Relaxed structures: InBiC3N6

In InBiC3N6, one Bi atom in 4 was replaced by Si, Cd or Sn. All runs used one cell of 44 atoms, in which the atoms and the lattice relaxed.

Si substituting for Bi in InBiC3N6 (R3c), 1 in 4, spin-polarized, relaxed in PBEsol:
{"group": "R3", "cell": {"a": 6.314, "c": 57.36}, "sites": [["Bi", "3a", 0, 0, 0.4201], ["Bi", "3a", 0, 0, 0.6676], ["Bi", "3a", 0, 0, 0.9142], ["C", "9b", 0.0071, 0.2652, 0.1284], ["C", "9b", 0.0204, 0.6442, 0.8731], ["C", "9b", 0.0346, 0.3576, 0.2901], ["C", "9b", 0.0405, 0.685, 0.0419], ["In", "3a", 0, 0, 0.0829], ["In", "3a", 0, 0, 0.3312], ["In", "3a", 0, 0, 0.5803], ["In", "3a", 0, 0, 0.8337], ["N", "9b", 0.0013, 0.7532, 0.1861], ["N", "9b", 0.0145, 0.4036, 0.9774], ["N", "9b", 0.015, 0.6125, 0.7295], ["N", "9b", 0.0198, 0.4078, 0.2697], ["N", "9b", 0.0248, 0.7192, 0.5597], ["N", "9b", 0.0275, 0.4192, 0.7743], ["N", "9b", 0.0296, 0.6275, 0.0214], ["N", "9b", 0.1162, 0.3954, 0.8156], ["Si", "3a", 0, 0, 0.1686]]}

Sn substituting for Bi in InBiC3N6 (R3c), 1 in 4, spin-polarized, relaxed in PBEsol:
{"group": "R3", "cell": {"a": 6.346, "c": 58.449}, "sites": [["Bi", "3a", 0, 0, 0.419], ["Bi", "3a", 0, 0, 0.6685], ["Bi", "3a", 0, 0, 0.9181], ["C", "9b", 0.0283, 0.6715, 0.5413], ["C", "9b", 0.0425, 0.3574, 0.2912], ["C", "9b", 0.044, 0.6873, 0.0416], ["C", "9b", 0.0485, 0.3626, 0.7922], ["In", "3a", 0, 0, 0.0823], ["In", "3a", 0, 0, 0.332], ["In", "3a", 0, 0, 0.5816], ["In", "3a", 0, 0, 0.8324], ["N", "9b", 0.0028, 0.4124, 0.4791], ["N", "9b", 0.0126, 0.603, 0.5213], ["N", "9b", 0.0144, 0.6042, 0.7285], ["N", "9b", 0.0147, 0.4101, 0.9781], ["N", "9b", 0.017, 0.6159, 0.2281], ["N", "9b", 0.0273, 0.4064, 0.2711], ["N", "9b", 0.0286, 0.4066, 0.772], ["N", "9b", 0.029, 0.6253, 0.0214], ["Sn", "3a", 0, 0, 0.1685]]}
